Relaxed structures: Be5CdTe6

In Be5CdTe6, a fraction x of the Be atoms was replaced by Mg. Every composition used one cell of 12 atoms with 5 of these sites, and the atoms and the lattice relaxed.

Be5CdTe6 (P31m), relaxed in optPBE-vdW (VASP):
{"group": "P31m", "cell": {"a": 7.136, "c": 6.794}, "sites": [["Be", "2b", "1/3", "2/3", 0.0047], ["Be", "3c", 0, 0.3434, 0.5052], ["Cd", "1a", 0, 0, 0.0092], ["Te", "1a", 0, 0, 0.4238], ["Te", "2b", "1/3", "2/3", 0.3721], ["Te", "3c", 0, 0.3723, 0.8692]]}

MgBe4CdTe6 (P3), relaxed in PBEsol (our DFT code):
{"group": "P3", "cell": {"a": 7.178, "c": 6.881}, "sites": [["Be", "1b", "1/3", "2/3", 0.0014], ["Be", "3d", 0.0098, 0.6666, 0.5048], ["Cd", "1a", 0, 0, 0.0143], ["Mg", "1c", "2/3", "1/3", 0.013], ["Te", "1a", 0, 0, 0.4156], ["Te", "1b", "1/3", "2/3", 0.3647], ["Te", "1c", "2/3", "1/3", 0.412], ["Te", "3d", 0.0291, 0.6629, 0.8582]]}

MgBe4CdTe6 (P3), relaxed in optPBE-vdW (VASP):
{"group": "P3", "cell": {"a": 7.3, "c": 6.997}, "sites": [["Be", "1a", 0, 0, 0.9994], ["Be", "3d", 0.3237, 0.001, 0.5058], ["Cd", "1b", "1/3", "2/3", 0.0144], ["Mg", "1c", "2/3", "1/3", 0.0125], ["Te", "1a", 0, 0, 0.3644], ["Te", "1b", "1/3", "2/3", 0.4174], ["Te", "1c", "2/3", "1/3", 0.4086], ["Te", "3d", 0.3063, 0.0072, 0.8586]]}

Mg3Be2CdTe6 (Cm), relaxed in PBEsol (our DFT code):
{"group": "Cm", "cell": {"a": 7.506, "b": 12.986, "c": 7.206, "beta": 90.06}, "sites": [["Be", "4b", 0.1664, 0.1668, 0.5046], ["Cd", "2a", 0.0136, 0, 0.0132], ["Mg", "2a", 0.1648, 0.5, 0.501], ["Mg", "4b", 0.4946, 0.1726, 0.0107], ["Te", "2a", 0.0347, 0, 0.4006], ["Te", "2a", 0.1642, 0.5, 0.8879], ["Te", "4b", 0.169, 0.1684, 0.8419], ["Te", "4b", 0.4812, 0.1849, 0.3964]]}

Mg3Be2CdTe6 (Cm), relaxed in optPBE-vdW (VASP):
{"group": "Cm", "cell": {"a": 7.621, "b": 13.185, "c": 7.317, "beta": 90.03}, "sites": [["Be", "4b", 0.4994, 0.1672, 0.4946], ["Cd", "2a", 0.1541, 0.5, 0.9867], ["Mg", "2a", 0.0024, 0, 0.4973], ["Mg", "4b", 0.1721, 0.1723, 0.9903], ["Te", "2a", 0.0058, 0, 0.1132], ["Te", "2a", 0.1343, 0.5, 0.5966], ["Te", "4b", 0.1837, 0.1836, 0.6062], ["Te", "4b", 0.4965, 0.17, 0.157]]}

Mg4BeCdTe6 (Cm), relaxed in PBEsol (our DFT code):
{"group": "Cm", "cell": {"a": 7.715, "b": 13.381, "c": 7.279, "beta": 90.05}, "sites": [["Be", "2a", 0.3336, 0, 0.4977], ["Cd", "2a", 0.1537, 0.5, 0.991], ["Mg", "4b", 0.1719, 0.1611, 0.9932], ["Mg", "4b", 0.3342, 0.3327, 0.4982], ["Te", "2a", 0.1355, 0.5, 0.6058], ["Te", "2a", 0.33, 0, 0.1612], ["Te", "4b", 0.1834, 0.1503, 0.6104], ["Te", "4b", 0.3341, 0.3321, 0.1154]]}

Mg4BeCdTe6 (Cm), relaxed in optPBE-vdW (VASP):
{"group": "Cm", "cell": {"a": 7.813, "b": 13.549, "c": 7.405, "beta": 90.05}, "sites": [["Be", "2a", 0.3324, 0, 0.4976], ["Cd", "2a", 0.1545, 0.5, 0.9908], ["Mg", "4b", 0.172, 0.1613, 0.9929], ["Mg", "4b", 0.3343, 0.3323, 0.4968], ["Te", "2a", 0.1371, 0.5, 0.6028], ["Te", "2a", 0.3265, 0, 0.1606], ["Te", "4b", 0.1821, 0.1513, 0.6125], ["Te", "4b", 0.3363, 0.3304, 0.1169]]}

Mg5CdTe6 (P31m), relaxed in optPBE-vdW (VASP):
{"group": "P31m", "cell": {"a": 7.994, "c": 7.556}, "sites": [["Cd", "1a", 0, 0, 0.0066], ["Mg", "2b", "1/3", "2/3", 0.0058], ["Mg", "3c", 0, 0.3351, 0.504], ["Te", "1a", 0, 0, 0.3884], ["Te", "2b", "1/3", "2/3", 0.379], ["Te", "3c", 0, 0.3394, 0.8777]]}
